Computed properties of Cd4BeTe5 (Imm2)

This crystal was modelled from Cd4ZnTe5 (Imm2; itself made from CdTe by substitution) by replacing Zn by Be.

The geometry is from r2SCAN (our DFT code, 500 eV cutoff) under symmetry constraints. Single-point runs followed with G0W0@r2SCAN (VASP).

Computing times, on virtual CPUs of a shared AMD EPYC server
Method | k-points | One run
r2SCAN (our DFT code) | 6×6×6 | 3.9 min on 1 CPU
HSE06 (our DFT code) | 3×3×3 | 56 s on 2 CPUs
Hartree-Fock (our DFT code) | 3×3×3 | 2.9 min on 2 CPUs
G0W0@r2SCAN (VASP) | 2×2×2 | not given
One run is the wall time to compute the 10-atom cell from scratch, at fixed geometry with those k-points, plus any analysis of its bands, orbitals and charges, which differs between methods.

The G0W0@r2SCAN gap is rough, as its basis and k-mesh aren't fully converged. Spin-orbit coupling is left out of the properties listed below, though the crystal holds Te. For the thermal conductivity, force constants were fitted to randomly displaced supercells, with k-meshes of their own, for the phonons' Boltzmann equation with three-phonon, four-phonon and isotope scattering. The crystal is perfect, ordered and at its 0 K volume, and conduction and scattering by electrons are left out. With r2SCAN or PBEsol, half of about 90 measured crystals came within a fifth and nine in ten within a factor of 2, not counting the softest and most anharmonic, for which no value is given. A random alloy can conduct several times less than an ordered one, and tens of times less if its masses differ widely. A learned potential lacks long-range dipole forces, and is typically 10 to 25% from DFT.

Property | Method and value
Band gap (eV) | r2SCAN gives 1.44, G0W0@r2SCAN gives 1.97
Formation energy (eV/atom) | r2SCAN gives −0.519
Volume per atom (Å³) | r2SCAN gives 32.38
Mean lattice thermal conductivity at 300 K (W/(m K)) | r2SCAN gives 3.62

In r2SCAN the gap is direct; the valence edge is mainly Te p; the conduction edge is mainly Cd s and Te s. Hartree-Fock typically makes a semiconductor's gap 5.9 eV too wide. Hartree-Fock in our DFT code disagrees on the band gap, giving 7.62 eV. PBEsol in our DFT code disagrees on the formation energy, giving −0.351 eV/atom.

At 0 K, r2SCAN finds no imaginary vibration at the zone centre.

{"space_group": "Imm2 (No. 44)", "abc_angstrom": [4.48, 22.587, 6.4], "angles": [90, 90, 90], "sites": [["Be", "2b", 0.5, 0, 0.4891], ["Cd", "4d", 0, 0.3056, 0.0031], ["Cd", "4d", 0, 0.0919, 0.9956], ["Te", "4d", 0, 0.1994, 0.7683], ["Te", "4d", 0, 0.4117, 0.7667], ["Te", "2a", 0, 0, 0.6933]]}